Relaxed structures: TaC

Biaxial strain was applied to TaC in the (001) plane. Positive strain is tensile. The atoms and the rest of the lattice relaxed, so that the only stress is the imposed one.

TaC (Fm-3m), -0.8% biaxial strain in the (001) plane, relaxed in LDA (VASP):
{"group": "I4/mmm", "cell": {"a": 3.104, "c": 4.44}, "sites": [["C", "2b", 0, 0, 0.5], ["Ta", "2a", 0, 0, 0]]}

TaC (Fm-3m), +0.8% biaxial strain in the (001) plane, relaxed in LDA (VASP):
{"group": "I4/mmm", "cell": {"a": 3.154, "c": 4.411}, "sites": [["C", "2b", 0, 0, 0.5], ["Ta", "2a", 0, 0, 0]]}

TaC (Fm-3m), +1.6% biaxial strain in the (001) plane, relaxed in LDA (VASP):
{"group": "I4/mmm", "cell": {"a": 3.179, "c": 4.401}, "sites": [["C", "2b", 0, 0, 0.5], ["Ta", "2a", 0, 0, 0]]}

TaC (Fm-3m), +1.6% biaxial strain in the (001) plane, relaxed in PBE (CP2K):
{"group": "I4/mmm", "cell": {"a": 3.204, "c": 4.435}, "sites": [["C", "2b", 0, 0, 0.5], ["Ta", "2a", 0, 0, 0]]}

TaC (Fm-3m), +1.6% biaxial strain in the (001) plane, other dimensions held, relaxed in LDA (VASP):
{"group": "I4/mmm", "cell": {"a": 3.179, "c": 4.425}, "sites": [["C", "2b", 0, 0, 0.5], ["Ta", "2a", 0, 0, 0]]}
